BeCuSb (R-3m)

This crystal was derived from BeCuP (R-3m) by replacing P by Sb.

Structure relaxed by r2SCAN in the program VASP. Relaxed separately: PBEsol (VASP) and the machine-learned potential PET-OMAD-S.

Computing times, on virtual CPUs of a shared Intel Xeon server
Method | k-points | One run
r2SCAN (VASP) | 12×12×12 | 3.9 min on 8 CPUs
PBEsol (VASP) | 12×12×12 | 3.3 min on 1 CPU
HSE06 (VASP) | 7×7×7 | 33 min on 16 CPUs
PET-OMAD-S | n/a | under 1 s on 1 CPU
One run is the wall time to compute the 6-atom cell from scratch, at fixed geometry with those k-points, plus any analysis of its bands, orbitals and charges, which differs between methods.

An atom moved by 1.6 Å as the cell relaxed, so its bonds may not be those that it was built with. A machine-learned potential finds that this structure, once disturbed, distorts and gains at least 17 meV per atom. The density of states is a broadened average over interpolated bands, and can be 20% or more from the value at the Fermi level itself.

Formation energy (eV/atom): r2SCAN gives 0.126, PBEsol gives 0.114, PET-OMAD-S gives 0.124
Volume per atom (Å³): r2SCAN gives 17.35, PBEsol gives 16.12, PET-OMAD-S gives 16.60
Density of states at E_F (states/eV per atom): r2SCAN gives 0.33, PBEsol gives 0.35

It has no band gap in r2SCAN, and the states at the Fermi level are mainly Sb p and Cu d.

At 0 K, PET-OMAD-S finds it unstable against strain. In r2SCAN it is unstable against its elements.

{"space_group": "R-3m (No. 166, hexagonal axes)", "abc_angstrom": [3.956, 3.956, 23.042], "angles": [90, 90, 120], "sites": [["Be", "6c", 0, 0, 0.4506], ["Sb", "6c", 0, 0, 0.2637], ["Cu", "6c", 0, 0, 0.1425]]}